Relaxed structures: Ru2NiCu

One point defect at a time was put into Ru2NiCu: Cu vacancy; Ni-on-Cu antisite. The perfect cell has 32 atoms. Its lattice was held, and the atoms relaxed.

Ru2NiCu (P2/m), relaxed in r2SCAN:
{"group": "P2/m", "cell": {"a": 4.487, "b": 2.602, "c": 4.534, "beta": 109.85}, "sites": [["Cu", "1a", 0, 0, 0], ["Ni", "1f", 0, 0.5, 0.5], ["Ru", "1e", 0.5, 0.5, 0], ["Ru", "1g", 0.5, 0, 0.5]]}

Ru2NiCu (P2/m), relaxed in r2SCAN+rVV10:
{"group": "P2/m", "cell": {"a": 4.471, "b": 2.595, "c": 4.52, "beta": 109.86}, "sites": [["Cu", "1a", 0, 0, 0], ["Ni", "1f", 0, 0.5, 0.5], ["Ru", "1e", 0.5, 0.5, 0], ["Ru", "1g", 0.5, 0, 0.5]]}

A neutral Cu vacancy in Ru2NiCu (P2/m), 32-atom cell, relaxed in r2SCAN:
{"group": "C2/m", "cell": {"a": 10.367, "b": 10.406, "c": 7.383, "beta": 90.63}, "sites": [["Cu", "2b", 0, 0.5, 0], ["Cu", "4f", 0.25, 0.25, 0.5], ["Cu", "4g", 0, 0.2456, 0], ["Cu", "4i", 0.2499, 0, 0.5019], ["Ni", "8j", 0.124, 0.124, 0.7514], ["Ni", "8j", 0.1241, 0.3735, 0.751], ["Ru", "2c", 0, 0, 0.5], ["Ru", "2d", 0, 0.5, 0.5], ["Ru", "4e", 0.25, 0.25, 0], ["Ru", "4h", 0, 0.2507, 0.5], ["Ru", "4i", 0.2454, 0, 0.0006], ["Ru", "8j", 0.124, 0.3748, 0.2495], ["Ru", "8j", 0.1247, 0.1209, 0.2466]]}

A neutral Cu vacancy in Ru2NiCu (P2/m), 32-atom cell, relaxed in PBEsol:
{"group": "C2/m", "cell": {"a": 10.325, "b": 10.369, "c": 7.35, "beta": 90.61}, "sites": [["Cu", "2b", 0, 0.5, 0], ["Cu", "4f", 0.25, 0.25, 0.5], ["Cu", "4g", 0, 0.2457, 0], ["Cu", "4i", 0.2499, 0, 0.5015], ["Ni", "8j", 0.1239, 0.1239, 0.7517], ["Ni", "8j", 0.1242, 0.3737, 0.751], ["Ru", "2c", 0, 0, 0.5], ["Ru", "2d", 0, 0.5, 0.5], ["Ru", "4e", 0.25, 0.25, 0], ["Ru", "4h", 0, 0.2505, 0.5], ["Ru", "4i", 0.2455, 0, 0.0006], ["Ru", "8j", 0.1243, 0.3748, 0.2495], ["Ru", "8j", 0.1245, 0.1214, 0.2468]]}

A neutral Cu vacancy in Ru2NiCu (P2/m), 32-atom cell, relaxed in r2SCAN+rVV10:
{"group": "C2/m", "cell": {"a": 10.333, "b": 10.378, "c": 7.359, "beta": 90.67}, "sites": [["Cu", "2b", 0, 0.5, 0], ["Cu", "4f", 0.25, 0.25, 0.5], ["Cu", "4g", 0, 0.2457, 0], ["Cu", "4i", 0.2499, 0, 0.5016], ["Ni", "8j", 0.1239, 0.124, 0.7514], ["Ni", "8j", 0.1242, 0.3736, 0.751], ["Ru", "2c", 0, 0, 0.5], ["Ru", "2d", 0, 0.5, 0.5], ["Ru", "4e", 0.25, 0.25, 0], ["Ru", "4h", 0, 0.2506, 0.5], ["Ru", "4i", 0.2451, 0, 0.0004], ["Ru", "8j", 0.1241, 0.3748, 0.2495], ["Ru", "8j", 0.1244, 0.121, 0.2464]]}

A neutral Ni-on-Cu antisite in Ru2NiCu (P2/m), 32-atom cell, relaxed in r2SCAN:
{"group": "C2/m", "cell": {"a": 10.367, "b": 10.406, "c": 7.383, "beta": 90.63}, "sites": [["Cu", "2b", 0, 0.5, 0], ["Cu", "4f", 0.25, 0.25, 0.5], ["Cu", "4g", 0, 0.2516, 0], ["Cu", "4i", 0.2495, 0, 0.4976], ["Ni", "2a", 0, 0, 0], ["Ni", "8j", 0.125, 0.1249, 0.7504], ["Ni", "8j", 0.1258, 0.3754, 0.7501], ["Ru", "2c", 0, 0, 0.5], ["Ru", "2d", 0, 0.5, 0.5], ["Ru", "4e", 0.25, 0.25, 0], ["Ru", "4h", 0, 0.25, 0.5], ["Ru", "4i", 0.2469, 0, 0.9986], ["Ru", "8j", 0.1218, 0.1246, 0.2459], ["Ru", "8j", 0.1252, 0.3753, 0.2507]]}

A neutral Ni-on-Cu antisite in Ru2NiCu (P2/m), 32-atom cell, relaxed in PBEsol:
{"group": "C2/m", "cell": {"a": 10.325, "b": 10.369, "c": 7.35, "beta": 90.61}, "sites": [["Cu", "2b", 0, 0.5, 0], ["Cu", "4f", 0.25, 0.25, 0.5], ["Cu", "4g", 0, 0.2512, 0], ["Cu", "4i", 0.2496, 0, 0.498], ["Ni", "2a", 0, 0, 0], ["Ni", "8j", 0.1248, 0.1248, 0.7507], ["Ni", "8j", 0.1257, 0.3754, 0.7501], ["Ru", "2c", 0, 0, 0.5], ["Ru", "2d", 0, 0.5, 0.5], ["Ru", "4e", 0.25, 0.25, 0], ["Ru", "4h", 0, 0.25, 0.5], ["Ru", "4i", 0.2472, 0, 0.9986], ["Ru", "8j", 0.1222, 0.1246, 0.2465], ["Ru", "8j", 0.1252, 0.3752, 0.2506]]}

A neutral Ni-on-Cu antisite in Ru2NiCu (P2/m), 32-atom cell, relaxed in r2SCAN+rVV10:
{"group": "C2/m", "cell": {"a": 10.333, "b": 10.378, "c": 7.359, "beta": 90.67}, "sites": [["Cu", "2b", 0, 0.5, 0], ["Cu", "4f", 0.25, 0.25, 0.5], ["Cu", "4g", 0, 0.2515, 0], ["Cu", "4i", 0.2495, 0, 0.4978], ["Ni", "2a", 0, 0, 0], ["Ni", "8j", 0.125, 0.1249, 0.7504], ["Ni", "8j", 0.1258, 0.3754, 0.7501], ["Ru", "2c", 0, 0, 0.5], ["Ru", "2d", 0, 0.5, 0.5], ["Ru", "4e", 0.25, 0.25, 0], ["Ru", "4h", 0, 0.25, 0.5], ["Ru", "4i", 0.247, 0, 0.9986], ["Ru", "8j", 0.1219, 0.1246, 0.2461], ["Ru", "8j", 0.1252, 0.3752, 0.2507]]}
